Trigonal TaSnSi4CGe5 from first principles

TaSnSi4CGe5 was built from Sn2Si4CGe5 (R3; itself made from SiGe by substitution) by replacing 50% of the Sn by Pb in an ordered pattern, then replacing Pb by Ta.

We optimised the atoms and lattice with plane-wave PBEsol in GPAW, keeping the symmetry. For comparison we relaxed it with the machine-learned potential MACE-MPA-0.

Computing times, on virtual CPUs of a shared Intel Xeon server
Method | k-points | One run
PBEsol (GPAW) | 6×6×6 | 2.1 min on 8 CPUs
mTASK (VASP) | 6×6×6 | not given
r2SCAN (GPAW) | 6×6×6 | 8.2 min on 8 CPUs
HSE06 (VASP) | 6×6×6 | not given
MACE-MPA-0 | n/a | under 1 s on 1 CPU
One run is the wall time to compute the 12-atom cell from scratch, at fixed geometry with those k-points, plus any analysis of its bands, orbitals and charges, which differs between methods. HSE06 (VASP) takes its exact exchange from every second k-point along each axis.

The cell's proportions changed by 35% as it relaxed. A machine-learned potential finds that this structure, once disturbed, distorts and gains at least 134 meV per atom. The formation energy's elemental references include diamond-cubic C. Optical values are for the mean permittivity over polarisations, from direct transitions, broadened by 0.1 eV or more, and lack excitons, local fields and phonons. They have a k-mesh of their own (8×8×8), which can leave them a few per cent off. Free electrons have Gaussian fillings of 0.2 eV here, and an assumed damping of 0.1 eV. In tests on known metals, the reflectance of orange or red light was typically 5 points off, but up to 30 in coloured ones such as copper and gold. In tests on known crystals, the index and extinction at 193 nm were typically 0.1 off, and at times 0.6.

{"space_group": "R3 (No. 146, hexagonal axes)", "abc_angstrom": [5.857, 5.857, 23.08], "angles": [90, 90, 120], "sites": [["C", "3a", 0, 0, 0.8077], ["Si", "9b", 0.3506, 0.0359, 0.1254], ["Si", "3a", 0, 0, 0.2926], ["Ge", "3a", 0, 0, 0.5025], ["Ge", "9b", 0.2978, 0.0606, 0.021], ["Ge", "3a", 0, 0, 0.1849], ["Ta", "3a", 0, 0, 0.6159], ["Sn", "3a", 0, 0, 0.9071]]}

Property | PBEsol | MACE-MPA-0
Formation energy (eV/atom) | 0.384 | 0.363
Volume per atom (Å³) | 19.05 | 19.10
Reflectance at 589 nm (%) | 56.4 | n/a
Refractive index at 589 nm | 3.99 | n/a
Extinction coefficient at 193 nm | 2.51 | n/a

It has no band gap in PBEsol. It has none in HSE06 either. r2SCAN in the program VASP has no result, as its relaxation didn't settle in 14 steps.

At 0 K, MACE-MPA-0 finds it unstable, with imaginary vibration at the zone centre (down to 69i cm⁻¹). In PBEsol it is unstable against its elements.